Monoclinic Ni4SiTi3 from first principles

This crystal was derived from Ni4SiGe3 (Pm; itself made from NiGe by substitution) by replacing Ge by Ti.

How was it computed?
PBEsol: plane-wave DFT, gave the structure
PET-OMat-S: machine-learned potential, relaxed for itself

Computing times, on virtual CPUs of a shared Intel Xeon (Granite Rapids) server
Method | k-points | One run
PBEsol | 7×10×6 | 1.7 min on 2 CPUs
PET-OMat-S | n/a | under 1 s on 1 CPU
One run is the wall time to compute the 8-atom cell from scratch, at fixed geometry with those k-points, plus any analysis of its bands, orbitals and charges, which differs between methods.

The cell's proportions changed by 36% as it relaxed. The density of states is a broadened average over interpolated bands, and can be 20% or more from the value at the Fermi level itself. The orbitals' densities at the program's own Fermi level add up to more than the PBEsol density of states. Two such values in three are over 10% too low, and some by half. The properties listed below are for a state with no moment on Ni.

Where are the atoms?
{"space_group": "Pm (No. 6)", "abc_angstrom": [4.962, 4.041, 5.008], "angles": [90, 91.24, 90], "sites": [["Si", "1b", 0.8331, 0.5, 0.6573], ["Ni", "1a", 0.5844, 0, 0.6249], ["Ni", "1b", 0.4715, 0.5, 0.3403], ["Ni", "1a", 0.0613, 0, 0.8704], ["Ni", "1b", 0.9543, 0.5, 0.1687], ["Ti", "1a", 0.6342, 0, 0.1027], ["Ti", "1b", 0.3258, 0.5, 0.8412], ["Ti", "1a", 0.1354, 0, 0.3946]]}

What does the calculation predict?
Method | Formation energy (eV/atom) | Volume per atom (Å³) | Bulk modulus (GPa) | Density of states at E_F (states/eV per atom)
PBEsol | −0.525 | 12.55 | n/a | 0.52
PET-OMat-S | −0.472 | 12.99 | 162 | n/a

It has no band gap in PBEsol, and the states at the Fermi level are mainly Ti d and Ni d.

What is known of its stability?
At 0 K, PET-OMat-S finds no imaginary vibration in a supercell of 64 atoms.